Relaxed structures: ZnSe

In strained ZnSe, one Se atom in 16 was replaced by P or Cl. All runs used one cell of 32 atoms, in which the atoms and the lattice normal to the strained plane relaxed.

ZnSe (Imm2), under -0.75% of biaxial strain in the (110) plane, relaxed in PBEsol (VASP):
{"group": "Imm2", "cell": {"a": 3.957, "b": 4.011, "c": 5.596}, "sites": [["Se", "2b", 0, 0.5, 0.2488], ["Zn", "2a", 0, 0, 0.0012]]}

P substituting for Se in ZnSe (Imm2), under -0.75% of biaxial strain in the (110) plane, 1 in 16, relaxed in PBEsol (VASP):
{"group": "Fmm2", "cell": {"a": 15.827, "b": 15.962, "c": 11.192}, "sites": [["P", "4a", 0, 0, 0.0006], ["Se", "4a", 0, 0, 0.5005], ["Se", "8b", 0.25, 0.25, 0.0004], ["Se", "8c", 0, 0.2494, 0.0018], ["Se", "8d", 0.2493, 0, 0.9992], ["Se", "16e", 0.1239, 0.1253, 0.2496], ["Se", "16e", 0.1252, 0.124, 0.7513], ["Zn", "8c", 0, 0.1179, 0.1169], ["Zn", "8c", 0, 0.1252, 0.6256], ["Zn", "8d", 0.1179, 0, 0.8818], ["Zn", "8d", 0.1252, 0, 0.3735], ["Zn", "16e", 0.1243, 0.2497, 0.8743], ["Zn", "16e", 0.2496, 0.1244, 0.1249]]}

Cl substituting for Se in ZnSe (Imm2), under -0.75% of biaxial strain in the (110) plane, 1 in 16, relaxed in PBEsol (VASP):
{"group": "Fmm2", "cell": {"a": 15.827, "b": 16.216, "c": 11.192}, "sites": [["Cl", "4a", 0, 0, 0.0013], ["Se", "4a", 0, 0, 0.501], ["Se", "8b", 0.25, 0.25, 0.0014], ["Se", "8c", 0, 0.2496, 0.4988], ["Se", "8d", 0.2495, 0, 0.0029], ["Se", "16e", 0.1238, 0.1256, 0.7517], ["Se", "16e", 0.1259, 0.1238, 0.2505], ["Zn", "8c", 0, 0.1248, 0.6224], ["Zn", "8c", 0, 0.1319, 0.1298], ["Zn", "8d", 0.1252, 0, 0.3754], ["Zn", "8d", 0.1303, 0, 0.8683], ["Zn", "16e", 0.126, 0.249, 0.3737], ["Zn", "16e", 0.2489, 0.1256, 0.624]]}
